Monoclinic Hf2ZrCrC4 from first principles

This crystal was built from Hf2ZrMoC4 (C2/m; itself made from TiVC2 by substitution) by replacing Mo by Cr.

Structure relaxed by PBE in the program VASP. Also run on that structure: r2SCAN (VASP). Relaxed separately: the machine-learned potential PET-OMat-S.

Computing times, on virtual CPUs of a shared server
Method | k-points | One run
PBE (VASP) | 11×11×6 | 3.8 min on 12 CPUs
r2SCAN (VASP) | 11×11×6 | 30 min on 12 CPUs
PET-OMat-S | n/a | under 1 s on 1 CPU
One run is the wall time to compute the 8-atom cell from scratch, at fixed geometry with those k-points, plus any analysis of its bands, orbitals and charges, which differs between methods.

The density of states is a broadened average over interpolated bands, and can be 20% or more from the value at the Fermi level itself. The formation energy's elemental references include diamond-cubic C. The spins were started parallel, and another order may lie lower.

The crystal is monoclinic (C2/m). Its primitive cell in fractional coordinates:
a, b, c = 5.551, 5.551, 5.541 Å; α, β, γ = 99.05°, 99.05°, 34.01°
C 0.3757 0.3757 0.1352
C 0.1177 0.1177 0.3858
C 0.8823 0.8823 0.6142
C 0.6243 0.6243 0.8648
Zr 0 0 0
Cr 0.5 0.5 0.5
Hf 0.7475 0.7475 0.2526
Hf 0.2525 0.2525 0.7474

Formation energy (eV/atom): PBE gives −0.599, PET-OMat-S gives −0.579
Spin moment per atom (μB): PBE gives 0.21, r2SCAN gives 0.24
Volume per atom (Å³): PBE gives 11.77, PET-OMat-S gives 11.73
Bulk modulus (GPa): PET-OMat-S gives 221
Density of states at E_F (states/eV per atom): PBE gives 0.34, r2SCAN gives 0.27

It has no band gap in PBE, and the states at the Fermi level are mainly Cr d and C p.

At 0 K, PET-OMat-S finds it unstable, with imaginary vibration in a supercell of 64 atoms (down to 81i cm⁻¹).